Relaxed structures: BaBiBS4

In BaBiBS4, a fraction x of the Ba atoms was replaced by Sr. Every composition used one cell of 14 atoms with 2 of these sites, and the atoms and the lattice relaxed.

BaBiBS4 (C2/m), relaxed in LDA (SIESTA):
{"group": "C2/m", "cell": {"a": 14.279, "b": 6.162, "c": 7.43, "beta": 100.88}, "sites": [["B", "4i", 0.1011, 0, 0.6409], ["Ba", "4i", 0.1872, 0, 0.1955], ["Bi", "4i", 0.0245, 0.5, 0.7545], ["S", "4i", 0.033, 0, 0.823], ["S", "4i", 0.1481, 0.5, 0.0626], ["S", "8j", 0.136, 0.2563, 0.5537]]}

BaSrBi2B2S8 (Cm), relaxed in PBEsol (our DFT code):
{"group": "Cm", "cell": {"a": 14.246, "b": 6.149, "c": 7.481, "beta": 101.32}, "sites": [["B", "2a", 0.1037, 0, 0.6482], ["B", "2a", 0.3966, 0.5, 0.3499], ["Ba", "2a", 0.316, 0.5, 0.8079], ["Bi", "2a", 0.0335, 0.5, 0.7573], ["Bi", "2a", 0.4678, 0, 0.2445], ["S", "2a", 0.0379, 0, 0.8298], ["S", "2a", 0.1521, 0.5, 0.0615], ["S", "2a", 0.3435, 0, 0.9476], ["S", "2a", 0.4708, 0.5, 0.1815], ["S", "4b", 0.1363, 0.2537, 0.558], ["S", "4b", 0.3596, 0.2459, 0.4339], ["Sr", "2a", 0.1865, 0, 0.1881]]}

BaSrBi2B2S8 (Cm), relaxed in LDA (SIESTA):
{"group": "Cm", "cell": {"a": 14.011, "b": 6.131, "c": 7.397, "beta": 101.44}, "sites": [["B", "2a", 0.1032, 0, 0.6421], ["B", "2a", 0.3968, 0.5, 0.3552], ["Ba", "2a", 0.3141, 0.5, 0.8064], ["Bi", "2a", 0.0257, 0.5, 0.7567], ["Bi", "2a", 0.4751, 0, 0.2457], ["S", "2a", 0.0383, 0, 0.8309], ["S", "2a", 0.1515, 0.5, 0.0693], ["S", "2a", 0.3454, 0, 0.9389], ["S", "2a", 0.4709, 0.5, 0.1803], ["S", "4b", 0.1361, 0.2562, 0.5505], ["S", "4b", 0.3595, 0.2431, 0.4403], ["Sr", "2a", 0.1879, 0, 0.1929]]}

SrBiBS4 (C2/m), relaxed in LDA (SIESTA):
{"group": "C2/m", "cell": {"a": 13.767, "b": 6.097, "c": 7.359, "beta": 102.16}, "sites": [["B", "4i", 0.1048, 0, 0.6453], ["Bi", "4i", 0.0256, 0.5, 0.7559], ["S", "4i", 0.0339, 0, 0.8269], ["S", "4i", 0.1578, 0.5, 0.0683], ["S", "8j", 0.1403, 0.257, 0.5561], ["Sr", "4i", 0.1869, 0, 0.1906]]}
